Relaxed structures: Ag2FCl

In Ag2FCl, every Ag atom was replaced by Li, K, Cu or Rb. Each began in the structure of Ag2FCl, and the atoms and the lattice relaxed within its symmetry.

Ag2FCl (P4/mmm), unstable to distortion according to a learned potential, relaxed in LDA (GPAW):
{"group": "P4/mmm", "cell": {"a": 3.656, "c": 4.926}, "sites": [["Ag", "1a", 0, 0, 0], ["Ag", "1d", 0.5, 0.5, 0.5], ["Cl", "1b", 0, 0, 0.5], ["F", "1c", 0.5, 0.5, 0]]}

Ag2FCl (P4/mmm), unstable to distortion according to a learned potential, relaxed in PBE+D3(BJ) (CP2K):
{"group": "P4/mmm", "cell": {"a": 3.771, "c": 5.131}, "sites": [["Ag", "1a", 0, 0, 0], ["Ag", "1d", 0.5, 0.5, 0.5], ["Cl", "1b", 0, 0, 0.5], ["F", "1c", 0.5, 0.5, 0]]}

Li2FCl (P4/mmm), unstable to distortion according to a learned potential, relaxed in PBE+D3(BJ) (CP2K):
{"group": "P4/mmm", "cell": {"a": 3.323, "c": 4.586}, "sites": [["Cl", "1b", 0, 0, 0.5], ["F", "1c", 0.5, 0.5, 0], ["Li", "1a", 0, 0, 0], ["Li", "1d", 0.5, 0.5, 0.5]]}

K2FCl (P4/mmm), unstable to distortion according to a learned potential, relaxed in LDA (GPAW):
{"group": "P4/mmm", "cell": {"a": 4.055, "c": 5.736}, "sites": [["Cl", "1b", 0, 0, 0.5], ["F", "1c", 0.5, 0.5, 0], ["K", "1a", 0, 0, 0], ["K", "1d", 0.5, 0.5, 0.5]]}

K2FCl (P4/mmm), unstable to distortion according to a learned potential, relaxed in PBE+D3(BJ) (CP2K):
{"group": "P4/mmm", "cell": {"a": 4.203, "c": 5.951}, "sites": [["Cl", "1b", 0, 0, 0.5], ["F", "1c", 0.5, 0.5, 0], ["K", "1a", 0, 0, 0], ["K", "1d", 0.5, 0.5, 0.5]]}

Cu2FCl (P4/mmm), unstable to distortion according to a learned potential, relaxed in LDA (GPAW):
{"group": "P4/mmm", "cell": {"a": 3.401, "c": 4.427}, "sites": [["Cl", "1b", 0, 0, 0.5], ["Cu", "1a", 0, 0, 0], ["Cu", "1d", 0.5, 0.5, 0.5], ["F", "1c", 0.5, 0.5, 0]]}

Cu2FCl (P4/mmm), unstable to distortion according to a learned potential, relaxed in PBE+D3(BJ) (CP2K):
{"group": "P4/mmm", "cell": {"a": 3.525, "c": 4.522}, "sites": [["Cl", "1b", 0, 0, 0.5], ["Cu", "1a", 0, 0, 0], ["Cu", "1d", 0.5, 0.5, 0.5], ["F", "1c", 0.5, 0.5, 0]]}

Rb2FCl (P4/mmm), unstable to distortion according to a learned potential, relaxed in PBE+D3(BJ) (CP2K):
{"group": "P4/mmm", "cell": {"a": 4.448, "c": 6.297}, "sites": [["Cl", "1b", 0, 0, 0.5], ["F", "1c", 0.5, 0.5, 0], ["Rb", "1a", 0, 0, 0], ["Rb", "1d", 0.5, 0.5, 0.5]]}
